Tetragonal ZrNbSi2Sb2 from first principles

This crystal was derived from ZrNbSi2As2 (P4mm) by replacing As by Sb.

We optimised the atoms and lattice with plane-wave PBEsol in VASP, keeping the symmetry. We then ran the hybrid HSE06 (VASP) on the result. For comparison we relaxed it with the machine-learned potential PET-OMAD-S and MS-PBEl (VASP).

Computing times, on virtual CPUs of a shared Intel Xeon server
Method | k-points | One run
PBEsol (VASP) | 10×10×5 | 63 s on 1 CPU
MS-PBEl (VASP) | 10×10×5 | 3 min on 1 CPU
HSE06 (VASP) | 10×10×4 | 8.7 min on 16 CPUs
M06-SX (VASP) | 10×10×4 | 9.4 min on 16 CPUs
PET-OMAD-S | n/a | under 1 s on 1 CPU
One run is the wall time to compute the 6-atom cell from scratch, at fixed geometry with those k-points, plus any analysis of its bands, orbitals and charges, which differs between methods. HSE06 (VASP) takes its exact exchange from every second k-point along each axis. M06-SX (VASP) takes its exact exchange from every second k-point along each axis.

HSE06 tends to make a metal's bands too wide and its moments too large, so a GGA is often nearer to measurement. MS-PBEl is a meta-GGA “made simple”, meant for molecules on metals. The density of states is a broadened average over interpolated bands, and can be 20% or more from the value at the Fermi level itself.

data_ZrNbSi2Sb2
_symmetry_space_group_name_H-M 'P4mm'
_symmetry_Int_Tables_number 99
_cell_length_a 3.662
_cell_length_b 3.662
_cell_length_c 8.416
_cell_angle_alpha 90
_cell_angle_beta 90
_cell_angle_gamma 90
loop_
_atom_site_label
_atom_site_fract_x
_atom_site_fract_y
_atom_site_fract_z
Si1 0 0.5 0.7331
Sb1 0 0 0.3581
Sb2 0.5 0.5 0.1358
Zr1 0 0 0.9823
Nb1 0.5 0.5 0.4999

Property | Method and value
Formation energy (eV/atom) | PBEsol gives −0.603, PET-OMAD-S gives −0.602, MS-PBEl gives −0.527
Volume per atom (Å³) | PBEsol gives 18.81, PET-OMAD-S gives 18.83, MS-PBEl gives 19.08
Bulk modulus (GPa) | PBEsol gives 131, PET-OMAD-S gives 122
Density of states at E_F (states/eV per atom) | PBEsol gives 0.27, HSE06 gives 0.21, MS-PBEl gives 0.27
Shear modulus (GPa) | PBEsol gives 98, PET-OMAD-S gives 85
Debye temperature from elasticity (K) | PBEsol gives 459, PET-OMAD-S gives 428

It has no band gap in PBEsol, and the states at the Fermi level are mainly Nb d and Zr d. It has none in HSE06 or M06-SX either.

At 0 K, PBEsol finds no imaginary vibration at the zone centre.